Relaxed structures: Mg3As2

Biaxial strain was applied to Mg3As2 in the (10-10) plane. Positive strain is tensile. The atoms and the rest of the lattice relaxed, so that the only stress is the imposed one.

Mg3As2 (P-3m1), -2% biaxial strain in the (10-10) plane, relaxed in PBEsol (VASP):
{"group": "C2/m", "cell": {"a": 7.523, "b": 4.177, "c": 6.544, "beta": 90.9}, "sites": [["As", "4i", 0.162, 0.5, 0.2276], ["Mg", "2a", 0, 0, 0], ["Mg", "4i", 0.1644, 0.5, 0.6435]]}

Mg3As2 (P-3m1), -1% biaxial strain in the (10-10) plane, relaxed in PBEsol (VASP):
{"group": "C2/m", "cell": {"a": 7.449, "b": 4.22, "c": 6.611, "beta": 90.46}, "sites": [["As", "4i", 0.1643, 0.5, 0.2281], ["Mg", "2a", 0, 0, 0], ["Mg", "4i", 0.1655, 0.5, 0.6426]]}

Mg3As2 (P-3m1), +1% biaxial strain in the (10-10) plane, relaxed in PBEsol (VASP):
{"group": "C2/m", "cell": {"a": 7.32, "b": 4.305, "c": 6.744, "beta": 90.51}, "sites": [["As", "4i", 0.1691, 0.5, 0.7702], ["Mg", "2a", 0, 0, 0], ["Mg", "4i", 0.1678, 0.5, 0.3586]]}

Mg3As2 (P-3m1), +2% biaxial strain in the (10-10) plane, relaxed in PBEsol (VASP):
{"group": "C2/m", "cell": {"a": 7.264, "b": 4.348, "c": 6.811, "beta": 91.05}, "sites": [["As", "4i", 0.1716, 0.5, 0.7692], ["Mg", "2a", 0, 0, 0], ["Mg", "4i", 0.1689, 0.5, 0.3589]]}

Mg3As2 (P-3m1), +2% biaxial strain in the (10-10) plane, other dimensions held, relaxed in PBEsol (VASP):
{"group": "C2/m", "cell": {"a": 7.383, "b": 4.348, "c": 6.811, "beta": 90.0}, "sites": [["As", "4i", 0.1684, 0.5, 0.2313], ["Mg", "2a", 0, 0, 0], ["Mg", "4i", 0.1679, 0.5, 0.6417]]}
